Relaxed structures: BiSbSeTe2

The amount of Sn in BiSbSeTe2 was varied, by putting it in place of one Sb atom in cells of 35 and 20 atoms. In each cell the atoms and the lattice relaxed.

Sn substituting for Sb in BiSbSeTe2 (R3m), 14.3% Sn, relaxed in PBE+D3(BJ) (VASP):
{"group": "R3", "cell": {"a": 11.221, "c": 29.454}, "sites": [["Bi", "3a", 0, 0, 0.5469], ["Bi", "9b", 0.0473, 0.2378, 0.2133], ["Bi", "9b", 0.1428, 0.7141, 0.5468], ["Sb", "9b", 0.0489, 0.2388, 0.4078], ["Sb", "9b", 0.1418, 0.7139, 0.741], ["Se", "3a", 0, 0, 0.9329], ["Se", "9b", 0.0475, 0.2383, 0.5996], ["Se", "9b", 0.1433, 0.7154, 0.9329], ["Sn", "3a", 0, 0, 0.7418], ["Te", "3a", 0, 0, 0.1433], ["Te", "3a", 0, 0, 0.3499], ["Te", "9b", 0.0471, 0.2381, 0.0165], ["Te", "9b", 0.0478, 0.2384, 0.8104], ["Te", "9b", 0.1413, 0.7146, 0.3499], ["Te", "9b", 0.1434, 0.7145, 0.1435]]}

Sn substituting for Sb in BiSbSeTe2 (R3m), 25% Sn, relaxed in PBE+D3(BJ) (VASP):
{"group": "R3m", "cell": {"a": 8.469, "c": 29.453}, "sites": [["Bi", "3a", 0, 0, 0.0958], ["Bi", "9b", 0.1668, 0.3336, 0.4294], ["Sb", "9b", 0.1675, 0.3349, 0.2359], ["Se", "3a", 0, 0, 0.7098], ["Se", "9b", 0.1676, 0.3352, 0.0426], ["Sn", "3a", 0, 0, 0.9004], ["Te", "3a", 0, 0, 0.294], ["Te", "3a", 0, 0, 0.4997], ["Te", "9b", 0.0014, 0.5007, 0.2931], ["Te", "9b", 0.1676, 0.3351, 0.8324]]}
